ZrPdSi2 (Pmc21)

ZrPdSi2 was derived from TiPdSi2 (Pmc21; itself made from TiSi by substitution) by replacing Ti by Zr.

The geometry is from PBEsol (420 eV cutoff) under symmetry constraints. Values from the machine-learned potential PET-OMat-S follow a separate relaxation.

Computing times, on virtual CPUs of a shared Intel Xeon (Granite Rapids) server
Method | k-points | One run
PBEsol | 10×8×6 | 4.4 min on 1 CPU
PET-OMat-S | n/a | under 1 s on 1 CPU
One run is the wall time to compute the 8-atom cell from scratch, at fixed geometry with those k-points, plus any analysis of its bands, orbitals and charges, which differs between methods.

The density of states is a broadened average over interpolated bands, and can be 20% or more from the value at the Fermi level itself.

The crystal is orthorhombic (Pmc21). Its primitive cell in JSON:
{"lattice_angstrom": [[3.7485, 0.0, 0.0], [0.0, 4.9235, 0.0], [0.0, 0.0, 6.9104]], "species": ["Si", "Si", "Si", "Si", "Zr", "Zr", "Pd", "Pd"], "fractional": [[0.0, 0.5962, 0.5463], [0.5, 0.8891, 0.4505], [0.5, 0.1109, 0.9505], [0.0, 0.4038, 0.0463], [0.0, 0.1124, 0.6744], [0.0, 0.8876, 0.1744], [0.5, 0.3758, 0.3288], [0.5, 0.6242, 0.8288]]}

Formation energy (eV/atom): PBEsol gives −0.615, PET-OMat-S gives −0.565
Volume per atom (Å³): PBEsol gives 15.94, PET-OMat-S gives 16.48
Bulk modulus (GPa): PET-OMat-S gives 130
Density of states at E_F (states/eV per atom): PBEsol gives 0.37

It has no band gap in PBEsol.

At 0 K, PET-OMat-S finds no imaginary vibration in a supercell of 32 atoms.